Relaxed structures: Li2CN2

In Li2CN2, every C atom was replaced by Si or Ge. Each began in the structure of Li2CN2, and the atoms and the lattice relaxed within its symmetry.

Li2CN2 (I4/mmm), relaxed in optB86b-vdW (VASP):
{"group": "I4/mmm", "cell": {"a": 3.655, "c": 8.76}, "sites": [["C", "2a", 0, 0, 0], ["Li", "4d", 0, 0.5, 0.25], ["N", "4e", 0, 0, 0.1412]]}

Li2SiN2 (I4/mmm), relaxed in optB86b-vdW (VASP):
{"group": "I4/mmm", "cell": {"a": 3.681, "c": 10.184}, "sites": [["Li", "4d", 0, 0.5, 0.25], ["N", "4e", 0, 0, 0.1578], ["Si", "2a", 0, 0, 0]]}

Li2SiN2 (I4/mmm), relaxed in r2SCAN (VASP):
{"group": "I4/mmm", "cell": {"a": 3.684, "c": 10.108}, "sites": [["Li", "4d", 0, 0.5, 0.25], ["N", "4e", 0, 0, 0.1576], ["Si", "2a", 0, 0, 0]]}

Li2GeN2 (I4/mmm), relaxed in optB86b-vdW (VASP):
{"group": "I4/mmm", "cell": {"a": 3.737, "c": 10.411}, "sites": [["Ge", "2a", 0, 0, 0], ["Li", "4d", 0, 0.5, 0.25], ["N", "4e", 0, 0, 0.1628]]}

Li2GeN2 (I4/mmm), relaxed in r2SCAN (VASP):
{"group": "I4/mmm", "cell": {"a": 3.738, "c": 10.345}, "sites": [["Ge", "2a", 0, 0, 0], ["Li", "4d", 0, 0.5, 0.25], ["N", "4e", 0, 0, 0.1628]]}

Li2SiN2 (I4/mmm), held on the lattice of Li2CN2, relaxed in optB86b-vdW (VASP):
{"group": "I4/mmm", "cell": {"a": 3.656, "c": 8.76}, "sites": [["Li", "4d", 0, 0.5, 0.25], ["N", "4e", 0, 0, 0.1801], ["Si", "2a", 0, 0, 0]]}

Li2SiN2 (I4/mmm), held on the lattice of Li2CN2, relaxed in r2SCAN (VASP):
{"group": "I4/mmm", "cell": {"a": 3.649, "c": 8.711}, "sites": [["Li", "4d", 0, 0.5, 0.25], ["N", "4e", 0, 0, 0.1794], ["Si", "2a", 0, 0, 0]]}
